Relaxed structures: Hf3N4

In Hf3N4, one Hf atom in 12 was replaced by Ca, Mn or Au. All runs used one cell of 28 atoms, in which the atoms and the lattice relaxed.

Hf3N4 (I-43d), relaxed in vdW-DF2 (VASP):
{"group": "I-43d", "cell": {"a": 6.892}, "sites": [["Hf", "12b", 0, 0.25, 0.875], ["N", "16c", 0.0573, 0.4427, 0.5573]]}

Hf3N4 (I-43d), relaxed in PBE0 (our DFT code):
{"group": "I-43d", "cell": {"a": 6.696}, "sites": [["Hf", "12b", 0, 0.25, 0.875], ["N", "16c", 0.0661, 0.4339, 0.5661]]}

Ca substituting for Hf in Hf3N4 (I-43d), 1 in 12, relaxed in r2SCAN (our DFT code):
{"group": "P-4", "cell": {"a": 6.737, "c": 6.714}, "sites": [["Ca", "1d", 0.5, 0.5, 0.5], ["Hf", "1a", 0, 0, 0], ["Hf", "2g", 0, 0.5, 0.2488], ["Hf", "4h", 0.1271, 0.7481, 0.6233], ["Hf", "4h", 0.2508, 0.3739, 0.8709], ["N", "4h", 0.0643, 0.6858, 0.9386], ["N", "4h", 0.0662, 0.8168, 0.3075], ["N", "4h", 0.1677, 0.4273, 0.5583], ["N", "4h", 0.31, 0.433, 0.1815]]}

Ca substituting for Hf in Hf3N4 (I-43d), 1 in 12, relaxed in PBEsol (our DFT code):
{"group": "P-4", "cell": {"a": 6.677, "c": 6.678}, "sites": [["Ca", "1d", 0.5, 0.5, 0.5], ["Hf", "1a", 0, 0, 0], ["Hf", "2g", 0, 0.5, 0.2484], ["Hf", "4h", 0.1274, 0.749, 0.6235], ["Hf", "4h", 0.2508, 0.3751, 0.8706], ["N", "4h", 0.068, 0.6819, 0.9418], ["N", "4h", 0.0699, 0.8205, 0.3045], ["N", "4h", 0.1656, 0.4251, 0.555], ["N", "4h", 0.3136, 0.4292, 0.1841]]}

Ca substituting for Hf in Hf3N4 (I-43d), 1 in 12, relaxed in vdW-DF2 (VASP):
{"group": "P-4", "cell": {"a": 6.913, "c": 6.86}, "sites": [["Ca", "1d", 0.5, 0.5, 0.5], ["Hf", "1a", 0, 0, 0], ["Hf", "2g", 0, 0.5, 0.2498], ["Hf", "4h", 0.1272, 0.7468, 0.6228], ["Hf", "4h", 0.2509, 0.3714, 0.8712], ["N", "4h", 0.0599, 0.6912, 0.9343], ["N", "4h", 0.0609, 0.8118, 0.3117], ["N", "4h", 0.1716, 0.4302, 0.563], ["N", "4h", 0.305, 0.4383, 0.1778]]}

Ca substituting for Hf in Hf3N4 (I-43d), 1 in 12, relaxed in r2SCAN+rVV10 (our DFT code):
{"group": "P-4", "cell": {"a": 6.714, "c": 6.697}, "sites": [["Ca", "1d", 0.5, 0.5, 0.5], ["Hf", "1a", 0, 0, 0], ["Hf", "2g", 0, 0.5, 0.2486], ["Hf", "4h", 0.1274, 0.7484, 0.6232], ["Hf", "4h", 0.2509, 0.3743, 0.8707], ["N", "4h", 0.0653, 0.6846, 0.9394], ["N", "4h", 0.0671, 0.8178, 0.3066], ["N", "4h", 0.1673, 0.4268, 0.5573], ["N", "4h", 0.3111, 0.4319, 0.1822]]}

Mn substituting for Hf in Hf3N4 (I-43d), 1 in 12, spin-polarized, relaxed in r2SCAN (our DFT code):
{"group": "P-4", "cell": {"a": 6.689, "c": 6.737}, "sites": [["Hf", "1a", 0, 0, 0], ["Hf", "2g", 0, 0.5, 0.2376], ["Hf", "4h", 0.1431, 0.7512, 0.6203], ["Hf", "4h", 0.2535, 0.3788, 0.8645], ["Mn", "1d", 0.5, 0.5, 0.5], ["N", "4h", 0.0607, 0.6863, 0.9307], ["N", "4h", 0.0687, 0.8111, 0.3098], ["N", "4h", 0.197, 0.4437, 0.5473], ["N", "4h", 0.3092, 0.4312, 0.175]]}

Mn substituting for Hf in Hf3N4 (I-43d), 1 in 12, spin-polarized, relaxed in PBEsol (our DFT code):
{"group": "P-4", "cell": {"a": 6.625, "c": 6.671}, "sites": [["Hf", "1a", 0, 0, 0], ["Hf", "2g", 0, 0.5, 0.2398], ["Hf", "4h", 0.1401, 0.7511, 0.6214], ["Hf", "4h", 0.2536, 0.379, 0.8648], ["Mn", "1d", 0.5, 0.5, 0.5], ["N", "4h", 0.0652, 0.6818, 0.9366], ["N", "4h", 0.0729, 0.8163, 0.3067], ["N", "4h", 0.1939, 0.4417, 0.5436], ["N", "4h", 0.3149, 0.4276, 0.1821]]}

Mn substituting for Hf in Hf3N4 (I-43d), 1 in 12, spin-polarized, relaxed in vdW-DF2 (VASP):
{"group": "P-4", "cell": {"a": 6.951, "c": 6.875}, "sites": [["Hf", "1a", 0, 0, 0], ["Hf", "2g", 0, 0.5, 0.2296], ["Hf", "4h", 0.1602, 0.7525, 0.6183], ["Hf", "4h", 0.2541, 0.3728, 0.8629], ["Mn", "1d", 0.5, 0.5, 0.5], ["N", "4h", 0.0504, 0.6975, 0.9166], ["N", "4h", 0.0593, 0.7951, 0.3202], ["N", "4h", 0.2143, 0.4506, 0.5569], ["N", "4h", 0.299, 0.4401, 0.1659]]}

Mn substituting for Hf in Hf3N4 (I-43d), 1 in 12, spin-polarized, relaxed in r2SCAN+rVV10 (our DFT code):
{"group": "P-4", "cell": {"a": 6.663, "c": 6.717}, "sites": [["Hf", "1a", 0, 0, 0], ["Hf", "2g", 0, 0.5, 0.2385], ["Hf", "4h", 0.1413, 0.751, 0.6207], ["Hf", "4h", 0.2536, 0.3787, 0.8647], ["Mn", "1d", 0.5, 0.5, 0.5], ["N", "4h", 0.062, 0.6851, 0.9326], ["N", "4h", 0.0697, 0.8128, 0.3088], ["N", "4h", 0.1953, 0.4426, 0.5465], ["N", "4h", 0.3103, 0.4301, 0.1764]]}

Mn substituting for Hf in Hf3N4 (I-43d), 1 in 12, spin-polarized, relaxed in PBE0 (our DFT code):
{"group": "P-4", "cell": {"a": 6.679, "c": 6.723}, "sites": [["Hf", "1a", 0, 0, 0], ["Hf", "2g", 0, 0.5, 0.2386], ["Hf", "4h", 0.1422, 0.7509, 0.6204], ["Hf", "4h", 0.2532, 0.3782, 0.8651], ["Mn", "1d", 0.5, 0.5, 0.5], ["N", "4h", 0.0624, 0.6852, 0.9323], ["N", "4h", 0.0693, 0.8124, 0.3087], ["N", "4h", 0.1962, 0.443, 0.5462], ["N", "4h", 0.3103, 0.4304, 0.1763]]}

Mn substituting for Hf in Hf3N4 (I-43d), 1 in 12, spin-polarized, relaxed in HSE06 (our DFT code):
{"group": "P-4", "cell": {"a": 6.678, "c": 6.721}, "sites": [["Hf", "1a", 0, 0, 0], ["Hf", "2g", 0, 0.5, 0.2387], ["Hf", "4h", 0.1422, 0.751, 0.6204], ["Hf", "4h", 0.2532, 0.3782, 0.8651], ["Mn", "1d", 0.5, 0.5, 0.5], ["N", "4h", 0.0623, 0.6852, 0.9323], ["N", "4h", 0.0693, 0.8124, 0.3088], ["N", "4h", 0.196, 0.443, 0.5463], ["N", "4h", 0.3103, 0.4305, 0.1764]]}

Au substituting for Hf in Hf3N4 (I-43d), 1 in 12, relaxed in r2SCAN (our DFT code):
{"group": "P-4", "cell": {"a": 6.727, "c": 6.778}, "sites": [["Au", "1d", 0.5, 0.5, 0.5], ["Hf", "1a", 0, 0, 0], ["Hf", "2g", 0, 0.5, 0.2342], ["Hf", "4h", 0.1446, 0.756, 0.6221], ["Hf", "4h", 0.2549, 0.3793, 0.8596], ["N", "4h", 0.0562, 0.6879, 0.9258], ["N", "4h", 0.0714, 0.812, 0.309], ["N", "4h", 0.1836, 0.4469, 0.5396], ["N", "4h", 0.3022, 0.4279, 0.1637]]}

Au substituting for Hf in Hf3N4 (I-43d), 1 in 12, relaxed in PBEsol (our DFT code):
{"group": "P-4", "cell": {"a": 6.657, "c": 6.744}, "sites": [["Au", "1d", 0.5, 0.5, 0.5], ["Hf", "1a", 0, 0, 0], ["Hf", "2g", 0, 0.5, 0.2345], ["Hf", "4h", 0.1401, 0.7552, 0.6229], ["Hf", "4h", 0.2551, 0.38, 0.8601], ["N", "4h", 0.0608, 0.6834, 0.9318], ["N", "4h", 0.0752, 0.8171, 0.3055], ["N", "4h", 0.1782, 0.4441, 0.5375], ["N", "4h", 0.3062, 0.4234, 0.1676]]}

Au substituting for Hf in Hf3N4 (I-43d), 1 in 12, relaxed in r2SCAN+rVV10 (our DFT code):
{"group": "P-4", "cell": {"a": 6.698, "c": 6.764}, "sites": [["Au", "1d", 0.5, 0.5, 0.5], ["Hf", "1a", 0, 0, 0], ["Hf", "2g", 0, 0.5, 0.2343], ["Hf", "4h", 0.1426, 0.7557, 0.6225], ["Hf", "4h", 0.2552, 0.3798, 0.8597], ["N", "4h", 0.0574, 0.6864, 0.9277], ["N", "4h", 0.0726, 0.8137, 0.308], ["N", "4h", 0.182, 0.4461, 0.5391], ["N", "4h", 0.3035, 0.4264, 0.1649]]}

Au substituting for Hf in Hf3N4 (I-43d), 1 in 12, relaxed in HSE06 (our DFT code):
{"group": "P-4", "cell": {"a": 6.706, "c": 6.78}, "sites": [["Au", "1d", 0.5, 0.5, 0.5], ["Hf", "1a", 0, 0, 0], ["Hf", "2g", 0, 0.5, 0.2332], ["Hf", "4h", 0.144, 0.7561, 0.622], ["Hf", "4h", 0.2548, 0.38, 0.86], ["N", "4h", 0.0583, 0.6863, 0.927], ["N", "4h", 0.0724, 0.813, 0.3081], ["N", "4h", 0.1855, 0.4475, 0.5381], ["N", "4h", 0.3035, 0.4262, 0.1643]]}
